Relaxed structures: NiZrO3

Biaxial strain was applied to NiZrO3 in the (10-10) plane. Positive strain is tensile. The atoms and the rest of the lattice relaxed, so that the only stress is the imposed one.

NiZrO3 (R-3), spin-polarized, relaxed in r2SCAN+rVV10:
{"group": "R-3", "cell": {"a": 5.308, "c": 13.827}, "sites": [["Ni", "6c", 0, 0, 0.1504], ["O", "18f", 0.0008, 0.3004, 0.7501], ["Zr", "6c", 0, 0, 0.3603]]}

NiZrO3 (R-3), +0.5% biaxial strain in the (10-10) plane, spin-polarized, relaxed in HSE06:
{"group": "P-1", "cell": {"a": 5.305, "b": 5.306, "c": 5.585, "alpha": 61.77, "beta": 61.77, "gamma": 60.47}, "sites": [["Ni", "2i", 0.1507, 0.1504, 0.5487], ["O", "2i", 0.0491, 0.4515, 0.7529], ["O", "2i", 0.254, 0.9489, 0.2472], ["O", "2i", 0.4511, 0.7459, 0.7521], ["Zr", "2i", 0.3586, 0.3579, 0.9234]]}

NiZrO3 (R-3), +0.5% biaxial strain in the (10-10) plane, spin-polarized, relaxed in PBEsol:
{"group": "P-1", "cell": {"a": 5.285, "b": 5.286, "c": 5.504, "alpha": 61.5, "beta": 61.5, "gamma": 60.51}, "sites": [["Ni", "2i", 0.1517, 0.1523, 0.5446], ["O", "2i", 0.0508, 0.752, 0.7486], ["O", "2i", 0.2483, 0.5504, 0.2522], ["O", "2i", 0.4504, 0.0481, 0.7488], ["Zr", "2i", 0.3585, 0.3593, 0.9209]]}

NiZrO3 (R-3), +0.5% biaxial strain in the (10-10) plane, spin-polarized, relaxed in r2SCAN:
{"group": "P-1", "cell": {"a": 5.307, "b": 5.307, "c": 5.569, "alpha": 61.7, "beta": 61.7, "gamma": 60.49}, "sites": [["Ni", "2i", 0.1513, 0.1508, 0.5473], ["O", "2i", 0.0487, 0.4508, 0.7507], ["O", "2i", 0.2507, 0.9491, 0.2494], ["O", "2i", 0.4501, 0.7491, 0.7498], ["Zr", "2i", 0.3595, 0.3587, 0.9205]]}

NiZrO3 (R-3), +0.5% biaxial strain in the (10-10) plane, spin-polarized, relaxed in r2SCAN+rVV10:
{"group": "P-1", "cell": {"a": 5.295, "b": 5.296, "c": 5.546, "alpha": 61.64, "beta": 61.64, "gamma": 60.49}, "sites": [["Ni", "2i", 0.1505, 0.151, 0.5482], ["O", "2i", 0.0506, 0.7503, 0.7502], ["O", "2i", 0.2498, 0.5502, 0.2506], ["O", "2i", 0.4505, 0.0483, 0.7503], ["Zr", "2i", 0.359, 0.3598, 0.9197]]}

NiZrO3 (R-3), +1% biaxial strain in the (10-10) plane, spin-polarized, relaxed in HSE06:
{"group": "P-1", "cell": {"a": 5.294, "b": 5.295, "c": 5.599, "alpha": 62.02, "beta": 62.02, "gamma": 60.94}, "sites": [["Ni", "2i", 0.1513, 0.1507, 0.5478], ["O", "2i", 0.0481, 0.452, 0.7535], ["O", "2i", 0.2545, 0.9481, 0.2467], ["O", "2i", 0.4514, 0.7452, 0.7519], ["Zr", "2i", 0.3581, 0.3567, 0.9238]]}

NiZrO3 (R-3), +1% biaxial strain in the (10-10) plane, spin-polarized, relaxed in PBEsol:
{"group": "P-1", "cell": {"a": 5.271, "b": 5.272, "c": 5.513, "alpha": 61.82, "beta": 61.82, "gamma": 61.02}, "sites": [["Ni", "2i", 0.152, 0.153, 0.5437], ["O", "2i", 0.0517, 0.7516, 0.7491], ["O", "2i", 0.249, 0.5503, 0.2525], ["O", "2i", 0.4513, 0.0464, 0.7494], ["Zr", "2i", 0.3572, 0.3588, 0.9212]]}

NiZrO3 (R-3), +1% biaxial strain in the (10-10) plane, spin-polarized, relaxed in r2SCAN:
{"group": "P-1", "cell": {"a": 5.295, "b": 5.295, "c": 5.582, "alpha": 61.97, "beta": 61.97, "gamma": 60.97}, "sites": [["Ni", "2i", 0.1511, 0.1519, 0.5464], ["O", "2i", 0.0518, 0.7487, 0.7511], ["O", "2i", 0.2516, 0.5497, 0.2504], ["O", "2i", 0.4515, 0.0474, 0.7513], ["Zr", "2i", 0.3575, 0.359, 0.9208]]}

NiZrO3 (R-3), +1% biaxial strain in the (10-10) plane, spin-polarized, relaxed in r2SCAN+rVV10:
{"group": "P-1", "cell": {"a": 5.283, "b": 5.283, "c": 5.557, "alpha": 61.93, "beta": 61.93, "gamma": 60.98}, "sites": [["Ni", "2i", 0.1507, 0.1517, 0.5473], ["O", "2i", 0.0514, 0.7498, 0.7506], ["O", "2i", 0.2504, 0.5502, 0.2508], ["O", "2i", 0.4512, 0.0469, 0.7508], ["Zr", "2i", 0.3577, 0.3593, 0.92]]}

NiZrO3 (R-3), +1.5% biaxial strain in the (10-10) plane, spin-polarized, relaxed in HSE06:
{"group": "P-1", "cell": {"a": 5.284, "b": 5.285, "c": 5.614, "alpha": 62.26, "beta": 62.26, "gamma": 61.41}, "sites": [["Ni", "2i", 0.1517, 0.1512, 0.5469], ["O", "2i", 0.0471, 0.4526, 0.7541], ["O", "2i", 0.2551, 0.9473, 0.2463], ["O", "2i", 0.4518, 0.7445, 0.7518], ["Zr", "2i", 0.3576, 0.3556, 0.9242]]}

NiZrO3 (R-3), +1.5% biaxial strain in the (10-10) plane, spin-polarized, relaxed in PBEsol:
{"group": "P-1", "cell": {"a": 5.257, "b": 5.26, "c": 5.523, "alpha": 62.12, "beta": 62.13, "gamma": 61.52}, "sites": [["Ni", "2i", 0.1523, 0.1536, 0.5428], ["O", "2i", 0.0526, 0.7511, 0.7495], ["O", "2i", 0.2497, 0.5501, 0.2526], ["O", "2i", 0.4522, 0.0448, 0.75], ["Zr", "2i", 0.3559, 0.3582, 0.9215]]}

NiZrO3 (R-3), +1.5% biaxial strain in the (10-10) plane, spin-polarized, relaxed in r2SCAN:
{"group": "P-1", "cell": {"a": 5.283, "b": 5.283, "c": 5.595, "alpha": 62.24, "beta": 62.24, "gamma": 61.45}, "sites": [["Ni", "2i", 0.1525, 0.1515, 0.5455], ["O", "2i", 0.0462, 0.4522, 0.7518], ["O", "2i", 0.2517, 0.9474, 0.2485], ["O", "2i", 0.4505, 0.7477, 0.7495], ["Zr", "2i", 0.3586, 0.3563, 0.9211]]}

NiZrO3 (R-3), +1.5% biaxial strain in the (10-10) plane, spin-polarized, relaxed in r2SCAN+rVV10:
{"group": "P-1", "cell": {"a": 5.27, "b": 5.272, "c": 5.569, "alpha": 62.21, "beta": 62.21, "gamma": 61.47}, "sites": [["Ni", "2i", 0.151, 0.1523, 0.5464], ["O", "2i", 0.0523, 0.7493, 0.7511], ["O", "2i", 0.2511, 0.5501, 0.251], ["O", "2i", 0.452, 0.0456, 0.7514], ["Zr", "2i", 0.3565, 0.3588, 0.9204]]}

NiZrO3 (R-3), +1.5% biaxial strain in the (10-10) plane, other dimensions held, spin-polarized, relaxed in HSE06:
{"group": "P-1", "cell": {"a": 5.337, "b": 5.337, "c": 5.63, "alpha": 61.94, "beta": 61.94, "gamma": 60.74}, "sites": [["Ni", "2i", 0.1511, 0.1511, 0.5473], ["O", "2i", 0.0519, 0.7435, 0.7538], ["O", "2i", 0.2571, 0.5473, 0.2474], ["O", "2i", 0.4528, 0.0491, 0.7539], ["Zr", "2i", 0.3568, 0.3579, 0.925]]}

NiZrO3 (R-3), +1.5% biaxial strain in the (10-10) plane, other dimensions held, spin-polarized, relaxed in PBEsol:
{"group": "P-1", "cell": {"a": 5.319, "b": 5.319, "c": 5.553, "alpha": 61.61, "beta": 61.61, "gamma": 60.74}, "sites": [["Ni", "2i", 0.1524, 0.1528, 0.5429], ["O", "2i", 0.0518, 0.7493, 0.7494], ["O", "2i", 0.2513, 0.5488, 0.2516], ["O", "2i", 0.452, 0.0483, 0.7497], ["Zr", "2i", 0.3574, 0.3586, 0.9226]]}

NiZrO3 (R-3), +1.5% biaxial strain in the (10-10) plane, other dimensions held, spin-polarized, relaxed in r2SCAN:
{"group": "P-1", "cell": {"a": 5.339, "b": 5.339, "c": 5.616, "alpha": 61.85, "beta": 61.85, "gamma": 60.74}, "sites": [["Ni", "2i", 0.1514, 0.1517, 0.5459], ["O", "2i", 0.0519, 0.7467, 0.7515], ["O", "2i", 0.2539, 0.5483, 0.2497], ["O", "2i", 0.4521, 0.0488, 0.7516], ["Zr", "2i", 0.3577, 0.3588, 0.9221]]}

NiZrO3 (R-3), +1.5% biaxial strain in the (10-10) plane, other dimensions held, spin-polarized, relaxed in r2SCAN+rVV10:
{"group": "P-1", "cell": {"a": 5.328, "b": 5.328, "c": 5.593, "alpha": 61.78, "beta": 61.78, "gamma": 60.74}, "sites": [["Ni", "2i", 0.151, 0.1514, 0.547], ["O", "2i", 0.0516, 0.7478, 0.7511], ["O", "2i", 0.2526, 0.5488, 0.2501], ["O", "2i", 0.4518, 0.0484, 0.7512], ["Zr", "2i", 0.3579, 0.3591, 0.9214]]}
